Relaxed structures: LiI

A uniaxial stress strained LiI along [001]. Positive strain is tensile. The atoms and the rest of the lattice relaxed, so that the only stress is the imposed one.

LiI (Fm-3m), relaxed in PBE+SOC (VASP):
{"group": "Fm-3m", "cell": {"a": 6.026}, "sites": [["I", "4b", 0, 0, 0.5], ["Li", "4a", 0, 0, 0]]}

LiI (Fm-3m), relaxed in r2SCAN (GPAW):
{"group": "Fm-3m", "cell": {"a": 6.03}, "sites": [["I", "4b", 0, 0, 0.5], ["Li", "4a", 0, 0, 0]]}

LiI (Fm-3m), relaxed in PBE (CP2K):
{"group": "Fm-3m", "cell": {"a": 6.05}, "sites": [["I", "4b", 0, 0, 0.5], ["Li", "4a", 0, 0, 0]]}

LiI (Fm-3m), -2% uniaxial strain along [001], relaxed in PBEsol (Quantum ESPRESSO):
{"group": "I4/mmm", "cell": {"a": 4.192, "c": 5.782}, "sites": [["I", "2b", 0, 0, 0.5], ["Li", "2a", 0, 0, 0]]}

LiI (Fm-3m), -2% uniaxial strain along [001], relaxed in PBE+SOC (VASP):
{"group": "I4/mmm", "cell": {"a": 4.287, "c": 5.907}, "sites": [["I", "2b", 0, 0, 0.5], ["Li", "2a", 0, 0, 0]]}

LiI (Fm-3m), -2% uniaxial strain along [001], relaxed in PBE (CP2K):
{"group": "I4/mmm", "cell": {"a": 4.303, "c": 5.929}, "sites": [["I", "2b", 0, 0, 0.5], ["Li", "2a", 0, 0, 0]]}

LiI (Fm-3m), -1% uniaxial strain along [001], relaxed in PBEsol (Quantum ESPRESSO):
{"group": "I4/mmm", "cell": {"a": 4.182, "c": 5.842}, "sites": [["I", "2b", 0, 0, 0.5], ["Li", "2a", 0, 0, 0]]}

LiI (Fm-3m), -1% uniaxial strain along [001], relaxed in PBE+SOC (VASP):
{"group": "I4/mmm", "cell": {"a": 4.273, "c": 5.967}, "sites": [["I", "2b", 0, 0, 0.5], ["Li", "2a", 0, 0, 0]]}

LiI (Fm-3m), -1% uniaxial strain along [001], relaxed in PBE (CP2K):
{"group": "I4/mmm", "cell": {"a": 4.29, "c": 5.989}, "sites": [["I", "2b", 0, 0, 0.5], ["Li", "2a", 0, 0, 0]]}

LiI (Fm-3m), +1% uniaxial strain along [001], relaxed in PBEsol (Quantum ESPRESSO):
{"group": "I4/mmm", "cell": {"a": 4.163, "c": 5.96}, "sites": [["I", "2b", 0, 0, 0.5], ["Li", "2a", 0, 0, 0]]}

LiI (Fm-3m), +1% uniaxial strain along [001], relaxed in PBE+SOC (VASP):
{"group": "I4/mmm", "cell": {"a": 4.249, "c": 6.087}, "sites": [["I", "2b", 0, 0, 0.5], ["Li", "2a", 0, 0, 0]]}

LiI (Fm-3m), +1% uniaxial strain along [001], relaxed in PBE (CP2K):
{"group": "I4/mmm", "cell": {"a": 4.267, "c": 6.11}, "sites": [["I", "2b", 0, 0, 0.5], ["Li", "2a", 0, 0, 0]]}

LiI (Fm-3m), +2% uniaxial strain along [001], relaxed in PBEsol (Quantum ESPRESSO):
{"group": "I4/mmm", "cell": {"a": 4.155, "c": 6.019}, "sites": [["I", "2b", 0, 0, 0.5], ["Li", "2a", 0, 0, 0]]}

LiI (Fm-3m), +2% uniaxial strain along [001], relaxed in PBE+SOC (VASP):
{"group": "I4/mmm", "cell": {"a": 4.238, "c": 6.148}, "sites": [["I", "2b", 0, 0, 0.5], ["Li", "2a", 0, 0, 0]]}

LiI (Fm-3m), +2% uniaxial strain along [001], relaxed in r2SCAN (GPAW):
{"group": "I4/mmm", "cell": {"a": 4.243, "c": 6.15}, "sites": [["I", "2b", 0, 0, 0.5], ["Li", "2a", 0, 0, 0]]}

LiI (Fm-3m), +2% uniaxial strain along [001], relaxed in PBE (CP2K):
{"group": "I4/mmm", "cell": {"a": 4.256, "c": 6.171}, "sites": [["I", "2b", 0, 0, 0.5], ["Li", "2a", 0, 0, 0]]}

LiI (Fm-3m), +2% uniaxial strain along [001], other dimensions held, relaxed in PBEsol (Quantum ESPRESSO):
{"group": "I4/mmm", "cell": {"a": 4.172, "c": 6.019}, "sites": [["I", "2b", 0, 0, 0.5], ["Li", "2a", 0, 0, 0]]}

LiI (Fm-3m), +2% uniaxial strain along [001], other dimensions held, relaxed in PBE+SOC (VASP):
{"group": "I4/mmm", "cell": {"a": 4.262, "c": 6.148}, "sites": [["I", "2b", 0, 0, 0.5], ["Li", "2a", 0, 0, 0]]}

LiI (Fm-3m), +2% uniaxial strain along [001], other dimensions held, relaxed in PBE (CP2K):
{"group": "I4/mmm", "cell": {"a": 4.278, "c": 6.171}, "sites": [["I", "2b", 0, 0, 0.5], ["Li", "2a", 0, 0, 0]]}
